Relaxed structures: ZnGeP2

One point defect at a time was put into ZnGeP2: Ge-on-P antisite; Zn vacancy. The perfect cell has 40 atoms. Its lattice was held, and the atoms relaxed.

A neutral Ge-on-P antisite in ZnGeP2 (I-42d), 40-atom cell, relaxed in r2SCAN:
40
Lattice="-2.7234 -8.1703 5.3656 8.1703 -2.7234 5.3656 -8.1703 2.7234 5.3656" pbc="T T T"
Zn -0.043 -2.812 2.623
Ge -2.707 0.021 2.698
P -1.39 -4.095 4.023
Ge 1.361 -1.429 4.02
P -4.073 -1.323 4.024
Zn -2.709 -8.152 5.367
Ge -0.008 -5.428 5.352
Zn 2.767 -2.813 5.43
Zn -2.724 -2.702 5.383
Ge -5.435 0.019 5.361
Ge -0.011 -0.006 5.382
P -1.318 -6.794 6.692
P -4.104 -4.089 6.707
P 1.32 -4.097 6.734
P 6.801 -4.066 6.71
P -6.772 -1.379 6.674
P -1.369 -1.338 6.741
Ge 0.013 -8.168 8.032
Zn -2.709 -5.451 8.041
Ge -5.445 -2.727 8.044
Zn 2.745 -5.436 8.06
Ge -0.013 -2.707 8.054
Zn -2.759 0.014 8.06
P 4.068 -9.517 9.397
P -4.078 -6.806 9.392
P 1.381 -6.818 9.373
P -1.35 -4.069 9.393
P -6.819 -4.048 9.38
P -4.083 -1.398 9.4
P 1.361 -1.376 9.389
Ge 2.715 -8.164 10.727
Zn -0.004 -5.477 10.72
Zn -5.442 -5.425 10.707
Ge -2.7 -2.732 10.737
P -6.804 -6.784 12.045
P 1.372 -9.528 12.071
P -1.407 -6.794 12.085
P -4.063 -4.074 12.072
Zn -0.013 -8.159 13.409
Ge -2.745 -5.448 13.427

A neutral Ge-on-P antisite in ZnGeP2 (I-42d), 40-atom cell, relaxed in PBE:
40
Lattice="-2.75 -8.2499 5.4223 8.2499 -2.75 5.4223 -8.2499 2.75 5.4223" pbc="T T T"
Zn -0.053 -2.847 2.64
Ge -2.732 0.023 2.729
P -1.406 -4.13 4.067
Ge 1.374 -1.462 4.061
P -4.112 -1.339 4.066
Zn -2.734 -8.229 5.423
Ge -0.009 -5.48 5.408
Zn -2.751 -2.726 5.442
Ge -5.487 0.021 5.416
Ge -0.009 -0.007 5.44
Zn 2.803 -2.847 5.498
P -6.841 -1.393 6.741
P -1.334 -6.859 6.763
P -4.139 -4.129 6.777
P 1.335 -4.138 6.808
P 6.871 -4.103 6.779
P -1.387 -1.348 6.814
Ge 0.012 -8.249 8.116
Zn -2.735 -5.504 8.125
Zn 2.774 -5.489 8.147
Ge -5.499 -2.754 8.128
Ge -0.015 -2.732 8.141
Zn -2.788 0.017 8.145
P 4.107 -9.614 9.496
P -4.115 -6.867 9.494
P 1.394 -6.881 9.47
P -6.886 -4.092 9.479
P -1.363 -4.114 9.493
P -4.123 -1.408 9.498
P 1.374 -1.384 9.488
Ge 2.742 -8.242 10.839
Zn -5.493 -5.476 10.818
Zn -0.004 -5.533 10.832
Ge -2.726 -2.758 10.85
P 1.382 -9.618 12.201
P -1.417 -6.86 12.213
P -6.865 -6.847 12.17
P -4.106 -4.113 12.199
Zn -0.014 -8.237 13.551
Ge -2.772 -5.501 13.569

A neutral Zn vacancy in ZnGeP2 (I-42d), 40-atom cell, spin-polarized, relaxed in r2SCAN:
{"group": "I-4", "cell": {"a": 12.18, "c": 10.731}, "sites": [["Ge", "2a", 0, 0, 0], ["Ge", "2d", 0, 0.5, 0.75], ["Ge", "8g", 0.1002, 0.2984, 0.5029], ["Ge", "8g", 0.1007, 0.8028, 0.2542], ["P", "8g", 0.0479, 0.149, 0.1265], ["P", "8g", 0.0484, 0.6513, 0.3758], ["P", "8g", 0.0498, 0.6506, 0.8727], ["P", "8g", 0.0502, 0.1424, 0.614], ["P", "8g", 0.2479, 0.7494, 0.1254], ["Zn", "2c", 0, 0.5, 0.25], ["Zn", "8g", 0.0976, 0.803, 0.7447], ["Zn", "8g", 0.1003, 0.2997, 0.0004]]}

A neutral Zn vacancy in ZnGeP2 (I-42d), 40-atom cell, spin-polarized, relaxed in PBE (doubtful):
{"group": "I-4", "cell": {"a": 12.298, "c": 10.845}, "sites": [["Ge", "2a", 0, 0, 0], ["Ge", "2d", 0, 0.5, 0.75], ["Ge", "8g", 0.1001, 0.2981, 0.5033], ["Ge", "8g", 0.101, 0.8032, 0.2545], ["P", "8g", 0.0482, 0.1492, 0.1267], ["P", "8g", 0.0484, 0.6511, 0.3758], ["P", "8g", 0.0498, 0.6511, 0.8726], ["P", "8g", 0.0499, 0.1404, 0.6123], ["P", "8g", 0.2485, 0.7494, 0.1254], ["Zn", "2c", 0, 0.5, 0.25], ["Zn", "8g", 0.0967, 0.8034, 0.744], ["Zn", "8g", 0.1002, 0.2998, 0.0005]]}
